Relaxed structures: FeNiTe2

Films of FeNiTe2 with (11-20) faces were cut to different thicknesses. Each has the bulk's composition, and bare surfaces. The in-plane lattice was held at the bulk's, and all atoms relaxed.

The (11-20) surface of FeNiTe2 (P-3m1), 3.9 Å film, relaxed in PBEsol (GPAW) (doubtful):
8
Lattice="5.2132 0 0 0 6.7394 0 0 0 14.9472" pbc="T T F"
Te 3.875 1.685 6.193
Te 1.338 5.055 6.193
Ni 0 0 7.474
Fe 2.607 0 7.474
Ni 0 3.37 7.474
Fe 2.607 3.37 7.474
Te 1.338 1.685 8.754
Te 3.875 5.055 8.754

The (11-20) surface of FeNiTe2 (P-3m1), 5.8 Å film, relaxed in PBEsol (GPAW) (doubtful):
12
Lattice="5.2132 0 0 0 6.7394 0 0 0 16.8943" pbc="T T F"
Te 3.839 1.273 6.429
Te 1.374 5.467 6.429
Ni 0 3.37 6.792
Fe 2.607 3.37 6.931
Ni 0 0 8.447
Fe 2.607 0 8.447
Te 1.269 2.083 8.447
Te 3.944 4.656 8.447
Fe 2.607 3.37 9.963
Ni 0 3.37 10.102
Te 3.839 1.273 10.465
Te 1.374 5.467 10.465

The (11-20) surface of FeNiTe2 (P-3m1), 7.8 Å film, relaxed in PBEsol (GPAW) (doubtful):
16
Lattice="5.2132 0 0 0 6.7394 0 0 0 18.8415" pbc="T T F"
Te 3.876 1.685 5.523
Te 1.337 5.055 5.523
Ni 0 0 6.807
Fe 2.607 0 6.802
Ni 0 3.37 6.807
Fe 2.607 3.37 6.802
Te 1.344 1.685 8.097
Te 3.869 5.055 8.097
Te 3.869 1.685 10.745
Te 1.344 5.054 10.745
Ni 0 0 12.034
Fe 2.607 0 12.04
Ni 0 3.37 12.034
Fe 2.607 3.37 12.04
Te 1.337 1.685 13.319
Te 3.876 5.054 13.319
